Relaxed structures: Ni2InSn

One point defect at a time was put into Ni2InSn: Sn-on-In antisite (next to 1 In, 6 Ni and 2 Sn); In vacancy (next to 2 In, 6 Ni and 1 Sn); Sn vacancy (site 2 of 3). The perfect cell has 24 atoms. Its lattice was held, and the atoms relaxed.

Ni2InSn (Pmm2), relaxed in r2SCAN:
{"group": "Pmm2", "cell": {"a": 4.369, "b": 5.192, "c": 8.985}, "sites": [["In", "1c", 0.5, 0, 0.165], ["In", "1c", 0.5, 0, 0.8329], ["In", "1d", 0.5, 0.5, 0.6684], ["Ni", "1a", 0, 0, 0], ["Ni", "1b", 0, 0.5, 0.4991], ["Ni", "2g", 0, 0.2502, 0.7496], ["Ni", "2g", 0, 0.2514, 0.2511], ["Sn", "1a", 0, 0, 0.5022], ["Sn", "1b", 0, 0.5, 0.9983], ["Sn", "1d", 0.5, 0.5, 0.3337]]}

Ni2InSn (Pmm2), relaxed in PBEsol:
{"group": "Pmm2", "cell": {"a": 4.343, "b": 5.169, "c": 8.949}, "sites": [["In", "1c", 0.5, 0, 0.1649], ["In", "1c", 0.5, 0, 0.8329], ["In", "1d", 0.5, 0.5, 0.6684], ["Ni", "1a", 0, 0, 0], ["Ni", "1b", 0, 0.5, 0.4993], ["Ni", "2g", 0, 0.2502, 0.7497], ["Ni", "2g", 0, 0.2512, 0.251], ["Sn", "1a", 0, 0, 0.502], ["Sn", "1b", 0, 0.5, 0.9985], ["Sn", "1d", 0.5, 0.5, 0.3337]]}

Ni2InSn (Pmm2), relaxed in r2SCAN+SOC:
{"group": "Pmm2", "cell": {"a": 4.367, "b": 5.191, "c": 8.985}, "sites": [["In", "1c", 0.5, 0, 0.165], ["In", "1c", 0.5, 0, 0.8329], ["In", "1d", 0.5, 0.5, 0.6684], ["Ni", "1a", 0, 0, 0.0001], ["Ni", "1b", 0, 0.5, 0.499], ["Ni", "2g", 0, 0.2503, 0.7496], ["Ni", "2g", 0, 0.2515, 0.2511], ["Sn", "1a", 0, 0, 0.5022], ["Sn", "1b", 0, 0.5, 0.9983], ["Sn", "1d", 0.5, 0.5, 0.3337]]}

A neutral Sn-on-In antisite (next to 1 In, 6 Ni and 2 Sn) in Ni2InSn (Pmm2), 24-atom cell, relaxed in r2SCAN:
{"group": "Fmm2", "cell": {"a": 8.738, "b": 10.383, "c": 17.97}, "sites": [["In", "4a", 0, 0, 0.335], ["In", "4a", 0, 0, 0.6681], ["In", "4a", 0, 0, 0.833], ["In", "8c", 0, 0.2492, 0.9156], ["Ni", "8b", 0.25, 0.25, 0.0006], ["Ni", "8d", 0.2472, 0, 0.2496], ["Ni", "16e", 0.2473, 0.1253, 0.1246], ["Ni", "16e", 0.25, 0.125, 0.3751], ["Sn", "4a", 0, 0, 0.1678], ["Sn", "8b", 0.25, 0.25, 0.2515], ["Sn", "8c", 0, 0.2475, 0.5824], ["Sn", "8d", 0.2489, 0, 0.4984]]}

A neutral Sn-on-In antisite (next to 1 In, 6 Ni and 2 Sn) in Ni2InSn (Pmm2), 24-atom cell, relaxed in PBEsol:
{"group": "Fmm2", "cell": {"a": 8.686, "b": 10.339, "c": 17.898}, "sites": [["In", "4a", 0, 0, 0.3351], ["In", "4a", 0, 0, 0.6682], ["In", "4a", 0, 0, 0.8331], ["In", "8c", 0, 0.2492, 0.9155], ["Ni", "8b", 0.25, 0.25, 0.0004], ["Ni", "8d", 0.2472, 0, 0.2498], ["Ni", "16e", 0.2472, 0.1253, 0.1247], ["Ni", "16e", 0.25, 0.125, 0.8751], ["Sn", "4a", 0, 0, 0.1679], ["Sn", "8b", 0.25, 0.25, 0.2513], ["Sn", "8c", 0, 0.2473, 0.5823], ["Sn", "8d", 0.2491, 0, 0.4985]]}

A neutral Sn-on-In antisite (next to 1 In, 6 Ni and 2 Sn) in Ni2InSn (Pmm2), 24-atom cell, relaxed in r2SCAN+SOC:
{"group": "Fmm2", "cell": {"a": 8.734, "b": 10.382, "c": 17.969}, "sites": [["In", "4a", 0, 0, 0.3351], ["In", "4a", 0, 0, 0.6681], ["In", "4a", 0, 0, 0.8331], ["In", "8c", 0, 0.2493, 0.9155], ["Ni", "8b", 0.25, 0.25, 0.0005], ["Ni", "8d", 0.2472, 0, 0.2497], ["Ni", "16e", 0.2472, 0.1253, 0.1247], ["Ni", "16e", 0.25, 0.1251, 0.8751], ["Sn", "4a", 0, 0, 0.1678], ["Sn", "8b", 0.25, 0.25, 0.2514], ["Sn", "8c", 0, 0.2473, 0.5824], ["Sn", "8d", 0.2498, 0, 0.4984]]}

A neutral In vacancy (next to 2 In, 6 Ni and 1 Sn) in Ni2InSn (Pmm2), 24-atom cell, relaxed in r2SCAN:
{"group": "Fmm2", "cell": {"a": 8.738, "b": 10.383, "c": 17.97}, "sites": [["In", "4a", 0, 0, 0.1648], ["In", "8c", 0, 0.2237, 0.5901], ["In", "8c", 0, 0.2447, 0.9187], ["Ni", "8b", 0.25, 0.25, 0.0015], ["Ni", "8d", 0.2434, 0, 0.2491], ["Ni", "16e", 0.2391, 0.1253, 0.1251], ["Ni", "16e", 0.2489, 0.1241, 0.8743], ["Sn", "4a", 0, 0, 0.3351], ["Sn", "4a", 0, 0, 0.8181], ["Sn", "8b", 0.25, 0.25, 0.248], ["Sn", "8d", 0.2494, 0, 0.5016]]}

A neutral In vacancy (next to 2 In, 6 Ni and 1 Sn) in Ni2InSn (Pmm2), 24-atom cell, relaxed in PBEsol:
{"group": "Fmm2", "cell": {"a": 8.686, "b": 10.339, "c": 17.898}, "sites": [["In", "4a", 0, 0, 0.1644], ["In", "8c", 0, 0.2236, 0.5903], ["In", "8c", 0, 0.2447, 0.9189], ["Ni", "8b", 0.25, 0.25, 0.0016], ["Ni", "8d", 0.2434, 0, 0.2488], ["Ni", "16e", 0.2396, 0.1251, 0.1251], ["Ni", "16e", 0.2488, 0.1242, 0.8743], ["Sn", "4a", 0, 0, 0.335], ["Sn", "4a", 0, 0, 0.8179], ["Sn", "8b", 0.25, 0.25, 0.2482], ["Sn", "8d", 0.2494, 0, 0.5014]]}

A neutral In vacancy (next to 2 In, 6 Ni and 1 Sn) in Ni2InSn (Pmm2), 24-atom cell, relaxed in r2SCAN+SOC:
{"group": "Fmm2", "cell": {"a": 8.734, "b": 10.382, "c": 17.969}, "sites": [["In", "4a", 0, 0, 0.1649], ["In", "8c", 0, 0.2237, 0.5899], ["In", "8c", 0, 0.2447, 0.9187], ["Ni", "8b", 0.25, 0.25, 0.0015], ["Ni", "8d", 0.2435, 0, 0.2491], ["Ni", "16e", 0.2391, 0.1253, 0.1251], ["Ni", "16e", 0.2489, 0.1241, 0.8743], ["Sn", "4a", 0, 0, 0.3351], ["Sn", "4a", 0, 0, 0.8183], ["Sn", "8b", 0.25, 0.25, 0.248], ["Sn", "8d", 0.2496, 0, 0.5016]]}

A neutral Sn vacancy (site 2 of 3) in Ni2InSn (Pmm2), 24-atom cell, relaxed in r2SCAN:
23
Lattice="-4.369 5.1917 0 -4.369 -5.1917 0 4.369 0 8.9851" pbc="T T T"
In -6.553 0 1.449
In -2.184 0 1.449
Ni -4.369 -3.877 2.258
Ni -4.369 -1.315 2.258
Ni 0 -1.26 2.293
Ni -4.369 1.26 2.293
Sn -2.141 -2.596 2.947
Sn -2.228 2.596 2.947
Ni -4.369 -2.596 4.455
Ni 0 -2.596 4.517
Sn -4.369 -0.002 4.516
Sn 0 0.002 4.516
In -2.217 -2.596 6.04
In -2.152 2.596 6.04
Ni 0 -3.884 6.736
Ni -4.369 -1.268 6.716
Ni 0 -1.307 6.736
Ni 0 1.268 6.716
In -2.185 0 7.512
In 2.184 0 7.512
Ni 0 -5.146 8.981
Sn 0 -2.596 8.974
Ni 0 -0.046 8.981

A neutral Sn vacancy (site 2 of 3) in Ni2InSn (Pmm2), 24-atom cell, relaxed in PBEsol:
23
Lattice="-4.3431 5.1693 0 -4.3431 -5.1693 0 4.3431 0 8.9492" pbc="T T T"
In -6.515 0 1.444
In -2.172 0 1.444
Ni -4.343 -3.864 2.249
Ni -4.343 -1.305 2.249
Ni 0 -1.263 2.271
Ni -4.343 1.263 2.271
Sn -2.134 -2.585 2.94
Sn -2.209 2.585 2.94
Ni -4.343 -2.585 4.443
Ni 0 -2.585 4.496
Sn -4.343 -0.002 4.497
Sn 0 0.002 4.497
In -2.2 -2.585 6.013
In -2.143 2.585 6.013
Ni 0 -3.87 6.71
Ni -4.343 -1.271 6.7
Ni 0 -1.299 6.71
Ni 0 1.271 6.7
In -2.172 0 7.48
In 2.172 0 7.48
Ni 0 -5.138 8.945
Sn 0 -2.585 8.94
Ni 0 -0.031 8.945

A neutral Sn vacancy (site 2 of 3) in Ni2InSn (Pmm2), 24-atom cell, relaxed in r2SCAN+SOC:
23
Lattice="-4.3671 5.1912 0 -4.3671 -5.1912 0 4.3671 0 8.9845" pbc="T T T"
In -6.551 0 1.447
In -2.184 0 1.447
Ni -4.367 -3.876 2.259
Ni -4.367 -1.315 2.259
Ni 0 -1.26 2.293
Ni -4.367 1.26 2.293
Sn -2.14 -2.596 2.946
Sn -2.228 2.596 2.946
Ni -4.367 -2.596 4.454
Ni 0 -2.596 4.517
Sn -4.367 -0.002 4.516
Sn 0 0.002 4.516
In -2.217 -2.596 6.04
In -2.15 2.596 6.04
Ni 0 -3.884 6.735
Ni -4.367 -1.268 6.716
Ni 0 -1.307 6.735
Ni 0 1.268 6.716
In -2.184 0 7.512
In 2.184 0 7.512
Ni 0 -5.146 8.981
Sn 0 -2.596 8.973
Ni 0 -0.045 8.981
